Relaxed structures: CdPd15Si8

A second Cd atom was put on Pd sites at different distances from the first, in Cd-doped Pd2Si. All runs used one cell of 24 atoms, in which the atoms and the lattice relaxed.

CdPd15Si8 (Cm), relaxed in r2SCAN:
{"group": "Cm", "cell": {"a": 12.803, "b": 7.372, "c": 9.763, "beta": 130.87}, "sites": [["Cd", "2a", 0.0911, 0.5, 0.0702], ["Pd", "2a", 0.0149, 0.5, 0.4244], ["Pd", "2a", 0.0185, 0, 0.4305], ["Pd", "2a", 0.0982, 0, 0.0762], ["Pd", "2a", 0.2761, 0.5, 0.8374], ["Pd", "2a", 0.2889, 0, 0.8475], ["Pd", "2a", 0.4365, 0, 0.6572], ["Pd", "2a", 0.4405, 0.5, 0.6615], ["Pd", "4b", 0.1601, 0.2535, 0.9307], ["Pd", "4b", 0.2252, 0.246, 0.5699], ["Pd", "4b", 0.3088, 0.2546, 0.3465], ["Pd", "4b", 0.4722, 0.2487, 0.1548], ["Si", "2a", 0.1856, 0, 0.3752], ["Si", "2a", 0.1932, 0.5, 0.397], ["Si", "2a", 0.3118, 0, 0.1204], ["Si", "2a", 0.3257, 0.5, 0.1244], ["Si", "4b", 0.06, 0.2519, 0.6235], ["Si", "4b", 0.4332, 0.2713, 0.8637]]}

CdPd15Si8 (Cm), relaxed in PBEsol:
{"group": "Cm", "cell": {"a": 12.717, "b": 7.311, "c": 9.704, "beta": 130.73}, "sites": [["Cd", "2a", 0.0901, 0.5, 0.0691], ["Pd", "2a", 0.0162, 0.5, 0.4264], ["Pd", "2a", 0.0191, 0, 0.4317], ["Pd", "2a", 0.0963, 0, 0.0748], ["Pd", "2a", 0.2745, 0.5, 0.8361], ["Pd", "2a", 0.2865, 0, 0.8456], ["Pd", "2a", 0.4368, 0, 0.6591], ["Pd", "2a", 0.4405, 0.5, 0.6612], ["Pd", "4b", 0.1608, 0.2533, 0.9322], ["Pd", "4b", 0.2254, 0.2459, 0.5687], ["Pd", "4b", 0.3094, 0.254, 0.344], ["Pd", "4b", 0.4726, 0.2478, 0.156], ["Si", "2a", 0.1854, 0, 0.374], ["Si", "2a", 0.1927, 0.5, 0.3944], ["Si", "2a", 0.3124, 0, 0.1232], ["Si", "2a", 0.326, 0.5, 0.1262], ["Si", "4b", 0.0613, 0.2518, 0.6254], ["Si", "4b", 0.4324, 0.2704, 0.8627]]}

CdPd7Si4 (P1), close pair, relaxed in r2SCAN (doubtful: the cells may differ in a second way, such as a distortion that only some of them made, so their differences needn't come from the stated change):
24
Lattice="-5.4439 4.2023 0.4513 5.5766 4.3787 0.4171 0.087 3.4483 -7.2015" pbc="T T T"
Cd 3.383 6.455 -6.697
Pd -1.599 6.841 -6.318
Pd -0.56 4.122 -6.069
Si -4.144 6.704 -5.706
Si 0.664 6.295 -5.573
Pd 0.065 8.94 -5.426
Pd 2.252 4.692 -4.734
Pd -2.788 5.113 -4.357
Si -1.202 7.14 -3.961
Si 3.734 7.115 -4.024
Pd 0.535 2.651 -3.889
Pd 1.31 7.189 -3.353
Pd -0.382 5.089 -2.879
Pd -1.023 9.132 -2.546
Si -4.087 4.804 -2.356
Si 1.995 5.005 -2.326
Pd -2.1 3.049 -2.035
Pd -2.504 6.832 -1.959
Si -0.507 1.441 -1.194
Pd 0.713 3.617 -0.697
Si -1.148 5.235 -0.61
Pd 0.221 7.375 -0.472
Pd -3.692 5.098 0.003
Cd 2.349 5.662 0.346

CdPd7Si4 (P1), close pair, relaxed in PBEsol (doubtful: the cells may differ in a second way, such as a distortion that only some of them made, so their differences needn't come from the stated change):
24
Lattice="-5.3909 4.199 0.4306 5.4709 4.3109 0.3763 0.0783 3.4729 -7.2216" pbc="T T T"
Cd 3.36 6.471 -6.767
Pd -1.594 6.839 -6.387
Pd -0.556 4.177 -6.022
Si 0.691 6.346 -5.674
Si -4.115 6.743 -5.737
Pd -0.014 8.951 -5.426
Pd 2.264 4.711 -4.797
Pd -2.792 5.124 -4.416
Si -1.24 7.105 -4.023
Si 3.662 7.058 -4.048
Pd 0.564 2.684 -3.889
Pd 1.234 7.147 -3.43
Pd -0.448 5.044 -2.93
Pd -1.034 9.088 -2.583
Si -4.03 4.82 -2.37
Si 1.925 4.981 -2.391
Pd -2.147 3.015 -2.02
Pd -2.482 6.798 -1.973
Si -0.572 1.384 -1.145
Pd 0.674 3.558 -0.794
Si -1.159 5.185 -0.65
Pd 0.211 7.286 -0.583
Pd -3.678 5.088 0
Cd 2.232 5.567 0.327

CdPd7Si4 (Cm), middle pair, relaxed in r2SCAN (doubtful: the cells may differ in a second way, such as a distortion that only some of them made, so their differences needn't come from the stated change):
{"group": "Cm", "cell": {"a": 13.052, "b": 6.732, "c": 9.487, "beta": 120.2}, "sites": [["Cd", "2a", 0.4497, 0.5, 0.1538], ["Cd", "2a", 0.466, 0, 0.1252], ["Pd", "2a", 0.0456, 0.5, 0.832], ["Pd", "2a", 0.0506, 0, 0.7973], ["Pd", "2a", 0.2288, 0, 0.6818], ["Pd", "2a", 0.241, 0.5, 0.6724], ["Pd", "2a", 0.4378, 0, 0.3967], ["Pd", "2a", 0.4603, 0.5, 0.4471], ["Pd", "4b", 0.1014, 0.2142, 0.0813], ["Pd", "4b", 0.1195, 0.2551, 0.3948], ["Pd", "4b", 0.2558, 0.2653, 0.9336], ["Pd", "4b", 0.3691, 0.2269, 0.5776], ["Si", "2a", 0.2275, 0.5, 0.1173], ["Si", "2a", 0.2317, 0, 0.3545], ["Si", "2a", 0.2539, 0.5, 0.3912], ["Si", "2a", 0.2575, 0, 0.1078], ["Si", "4b", 0.0753, 0.271, 0.6284], ["Si", "4b", 0.4037, 0.2616, 0.8458]]}

CdPd7Si4 (Cm), middle pair, relaxed in PBEsol (doubtful: the cells may differ in a second way, such as a distortion that only some of them made, so their differences needn't come from the stated change):
{"group": "Cm", "cell": {"a": 13.047, "b": 6.623, "c": 9.483, "beta": 120.65}, "sites": [["Cd", "2a", 0.4508, 0.5, 0.1506], ["Cd", "2a", 0.4647, 0, 0.1244], ["Pd", "2a", 0.0474, 0.5, 0.8346], ["Pd", "2a", 0.0508, 0, 0.7985], ["Pd", "2a", 0.2274, 0, 0.6792], ["Pd", "2a", 0.2428, 0.5, 0.6723], ["Pd", "2a", 0.4348, 0, 0.3937], ["Pd", "2a", 0.4545, 0.5, 0.44], ["Pd", "4b", 0.1044, 0.2171, 0.0853], ["Pd", "4b", 0.1171, 0.255, 0.3951], ["Pd", "4b", 0.2554, 0.2657, 0.9309], ["Pd", "4b", 0.3692, 0.2255, 0.5787], ["Si", "2a", 0.2302, 0, 0.354], ["Si", "2a", 0.2353, 0.5, 0.1221], ["Si", "2a", 0.2515, 0.5, 0.3916], ["Si", "2a", 0.2585, 0, 0.1072], ["Si", "4b", 0.0747, 0.2717, 0.6283], ["Si", "4b", 0.4049, 0.2583, 0.8476]]}

CdPd7Si4 (Cm), far pair, relaxed in r2SCAN (doubtful: the cells may differ in a second way, such as a distortion that only some of them made, so their differences needn't come from the stated change):
{"group": "Cm", "cell": {"a": 12.689, "b": 7.087, "c": 9.377, "beta": 120.91}, "sites": [["Cd", "2a", 0.261, 0.5, 0.8898], ["Cd", "2a", 0.3555, 0.5, 0.6717], ["Pd", "2a", 0.0475, 0, 0.346], ["Pd", "2a", 0.1911, 0.5, 0.1516], ["Pd", "2a", 0.2409, 0, 0.2354], ["Pd", "2a", 0.2835, 0, 0.959], ["Pd", "2a", 0.3135, 0, 0.5876], ["Pd", "2a", 0.4996, 0, 0.2941], ["Pd", "4b", 0.0425, 0.2889, 0.7982], ["Pd", "4b", 0.1528, 0.2843, 0.5948], ["Pd", "4b", 0.392, 0.2994, 0.4386], ["Pd", "4b", 0.4944, 0.2803, 0.0613], ["Si", "2a", 0.0793, 0, 0.6533], ["Si", "2a", 0.0869, 0, 0.9524], ["Si", "2a", 0.443, 0, 0.8921], ["Si", "2a", 0.4916, 0, 0.5554], ["Si", "4b", 0.1755, 0.2672, 0.3541], ["Si", "4b", 0.3462, 0.2724, 0.1589]]}

CdPd7Si4 (Cm), far pair, relaxed in PBEsol (doubtful: the cells may differ in a second way, such as a distortion that only some of them made, so their differences needn't come from the stated change):
{"group": "Cm", "cell": {"a": 12.624, "b": 7.04, "c": 9.351, "beta": 121.57}, "sites": [["Cd", "2a", 0.2641, 0.5, 0.8893], ["Cd", "2a", 0.3576, 0.5, 0.6738], ["Pd", "2a", 0.0445, 0, 0.3443], ["Pd", "2a", 0.1866, 0.5, 0.1468], ["Pd", "2a", 0.2451, 0, 0.24], ["Pd", "2a", 0.2806, 0, 0.9547], ["Pd", "2a", 0.313, 0, 0.5853], ["Pd", "2a", 0.4984, 0, 0.2917], ["Pd", "4b", 0.0478, 0.2897, 0.8032], ["Pd", "4b", 0.1537, 0.2844, 0.5946], ["Pd", "4b", 0.3922, 0.3017, 0.4407], ["Pd", "4b", 0.4925, 0.2814, 0.0601], ["Si", "2a", 0.0804, 0, 0.6529], ["Si", "2a", 0.0875, 0, 0.9566], ["Si", "2a", 0.4413, 0, 0.8893], ["Si", "2a", 0.4919, 0, 0.5555], ["Si", "4b", 0.1748, 0.2685, 0.3534], ["Si", "4b", 0.3434, 0.274, 0.1577]]}
